CsBrClF (P63mc)

CsBrClF was modelled from CsIF2 (P63/mmc) by replacing I by Br, then replacing 50% of the F by Cl in an ordered pattern.

Structure relaxed by HSE06 in the program VASP. Also run on that structure: SCAN+rVV10 (VASP). Relaxed separately: r2SCAN (VASP) and the machine-learned potential SevenNet-l3i5+D3(BJ).

Computing times, on virtual CPUs of a shared Intel Xeon server
Method | k-points | One run
HSE06 (VASP) | 5×5×2 | 12 min on 16 CPUs
r2SCAN (VASP) | 6×6×2 | 6.3 min on 2 CPUs
SCAN+rVV10 (VASP) | 6×6×2 | 10 min on 2 CPUs
r2SCAN+D4 (VASP) | 6×6×2 | 10 min on 2 CPUs
DD-PBE0 (VASP) | 4×4×1 | 1.8 min on 4 CPUs
HSE06+BSE (VASP) | 6×6×2 | 19 min on 16 CPUs
SevenNet-l3i5+D3(BJ) | n/a | under 1 s on 1 CPU
One run is the wall time to compute the 8-atom cell from scratch, at fixed geometry with those k-points, plus any analysis of its bands, orbitals and charges, which differs between methods. One run of DD-PBE0 (VASP) leaves out the run for its permittivity. Semilocal runs correct the energies, forces and stresses of HSE06 (VASP) for a coarse k-mesh, and a single run's time leaves them out. The time of a method with +BSE in its name includes its semilocal bands and screening, but not the run whose gap it borrows.

The formation energy's elemental references include the Br2 molecule. SCAN+rVV10 is the meta-GGA SCAN with nonlocal correlation for dispersion forces. SCAN+rVV10 typically makes a semiconductor's gap 0.8 eV too narrow. The HSE06 k-mesh is coarse, which can put its gap about 0.05 eV off.

The crystal is hexagonal (P63mc). Its primitive cell in POSCAR format:
CsBrClF
1.0
5.085 0 0
-2.5425 4.4037 0
0 0 14.1451
Cl F Br Cs
2 2 2 2
Direct
0.3333 0.6667 0.107
0.6667 0.3333 0.607
0.6667 0.3333 0.9147
0.3333 0.6667 0.4147
0.3333 0.6667 0.2684
0.6667 0.3333 0.7684
0 0 0.9599
0 0 0.4599

Property | Method and value
Band gap (eV) | HSE06 gives 4.31, r2SCAN gives 3.13, SCAN+rVV10 gives 3.22
Formation energy (eV/atom) | HSE06 gives −1.483, r2SCAN gives −1.599, SevenNet-l3i5+D3(BJ) gives −1.584
Volume per atom (Å³) | HSE06 gives 39.59, r2SCAN gives 38.50, SevenNet-l3i5+D3(BJ) gives 37.37
Harmonic-mean electron mass (m_e) | r2SCAN gives 1.150

In HSE06 the gap is direct; the valence edge is mainly Br p and Cl p. The hybrid DD-PBE0 in the program VASP disagrees on the band gap, giving 6.78 eV. Excitons were added by the Bethe-Salpeter equation (HSE06+BSE, in VASP), on PBEsol bands moved rigidly to the gap of HSE06. In tests, such excitons' binding energies lay up to 35% above those of published calculations. The ions are held still. In a polar crystal their screening weakens the real binding, at times severalfold if it is well under 1 eV. In HSE06+BSE, the lowest direct exciton's binding energy is 3.33 eV. The binding energy counts from the smallest direct gap, and that exciton is dark or weak.

At 0 K, SevenNet-l3i5+D3(BJ) finds a vibration that is very soft or unstable. Its HSE06 energy of mixing from CsBrF2 and CsBrCl2 in the P63/mmc structure is +5 meV/atom.